Crystal record: TiWAl2 (I4/mmm)

This crystal was derived from TiTaAl2 (I4/mmm; itself made from TiAl by substitution) by replacing Ta by W.

Method
PBE: plane-wave DFT (VASP), gave the structure
PET-OMat-S: machine-learned potential, relaxed for itself

Computing times, on virtual CPUs of a shared server
Method | k-points | One run
PBE (VASP) | 14×14×14 | 4.6 min on 1 CPU
r2SCAN (VASP) | 14×14×14 | 3 min on 6 CPUs
PET-OMat-S | n/a | under 1 s on 1 CPU
One run is the wall time to compute the 4-atom cell from scratch, at fixed geometry with those k-points, plus any analysis of its bands, orbitals and charges, which differs between methods.

A machine-learned potential finds that this structure, once disturbed, distorts and gains at least 10 meV per atom. The plasma energy is the unscreened one, from the bands' slopes on the Fermi surface, which was sampled on a fine grid of its own, and not on the k-mesh. It is not the plasmon's energy, which is shifted by transitions between bands. Among metals that have been measured, Drude fits to optical data mostly come within 10% of such values for simple and noble metals. They are up to about 40% lower for transition metals and their compounds, and lower still for strongly correlated ones. The mean over directions is a root mean square. Spin-orbit coupling can matter with W: in tests on metals with 5d elements, it lowered the plasma energy by 5% typically and 17% at most. The product ρλ of resistivity and mean free path follows from the Fermi surface alone, which was sampled on a fine grid of its own, and not on the k-mesh. It assumes one mean free path λ for all electrons, and gives neither ρ nor λ by itself. The smaller it is, the less resistivity a thin film's or wire's surfaces add. As a guide to real films it is rough: among metals that have been measured, fits to resistivity against thickness match it for some, and are larger for most, at times tenfold. The mean over directions is a harmonic one, and can be far from the value in any one direction: here the values in the basal plane and along c differ by a factor of up to 1.8. Spin-orbit coupling can matter with W: in tests on W and Pt, it raised ρλ by 10 to 25%.

Structure
data_TiWAl2
_symmetry_space_group_name_H-M 'I4/mmm'
_symmetry_Int_Tables_number 139
_cell_length_a 3.899
_cell_length_b 3.899
_cell_length_c 8.222
_cell_angle_alpha 90
_cell_angle_beta 90
_cell_angle_gamma 90
loop_
_atom_site_label
_atom_site_fract_x
_atom_site_fract_y
_atom_site_fract_z
Al1 0 0.5 0.25
Ti1 0 0 0
W1 0 0 0.5

Properties
Property | PBE | PET-OMat-S
Formation energy (eV/atom) | −0.231 | −0.223
Volume per atom (Å³) | 15.62 | 15.63
Drude plasma energy (mean over directions), in eV | 4.55 | n/a
Resistivity times mean free path, ρλ (mean over directions), in 10⁻¹⁶ Ω m² | 12.5 | n/a

It has no band gap in PBE, and the states at the Fermi level are mainly Ti d and W d. The force field EAM disagrees on the volume per atom, giving 17.30 Å³.

Stability
At 0 K, PET-OMat-S finds it unstable against strain.